Trigonal Nb5Mo3 from first principles

This crystal was built from W5Mo3 (R32; itself made from W by substitution) by replacing W by Nb.

Structure relaxed by PBEsol in the program Quantum ESPRESSO. Relaxed separately: the machine-learned potential PET-OMat-S.

Computing times, on virtual CPUs of a shared Intel Xeon server
Method | k-points | One run
PBEsol (Quantum ESPRESSO) | 7×7×7 | 3.1 min on 8 CPUs
PET-OMat-S | n/a | under 1 s on 1 CPU
One run is the wall time to compute the 8-atom cell from scratch, at fixed geometry with those k-points, plus any analysis of its bands, orbitals and charges, which differs between methods.

In a related crystal, the density of states at E_F still moved on a denser k-mesh. The density of states is a broadened average over interpolated bands, and can be 20% or more from the value at the Fermi level itself.

Method | Formation energy (eV/atom) | Volume per atom (Å³) | Bulk modulus (GPa) | Density of states at E_F (states/eV per atom)
PBEsol | 0.099 | 17.03 | n/a | 1.13
PET-OMat-S | 0.082 | 17.68 | 199 | n/a

It has no band gap in PBEsol, and the states at the Fermi level are mainly Nb d and Mo d.

At 0 K, PET-OMat-S finds no imaginary vibration in a supercell of 64 atoms. In PBEsol it is unstable against its elements.

The crystal is trigonal, R32 (No. 155, hexagonal axes), with a = 7.357 Å, c = 8.719 Å. Its sites are Mo 9e (0, 0.2572, 1/2); Nb 9d (0, 0.7568, 0), 6c (0, 0, 0.262).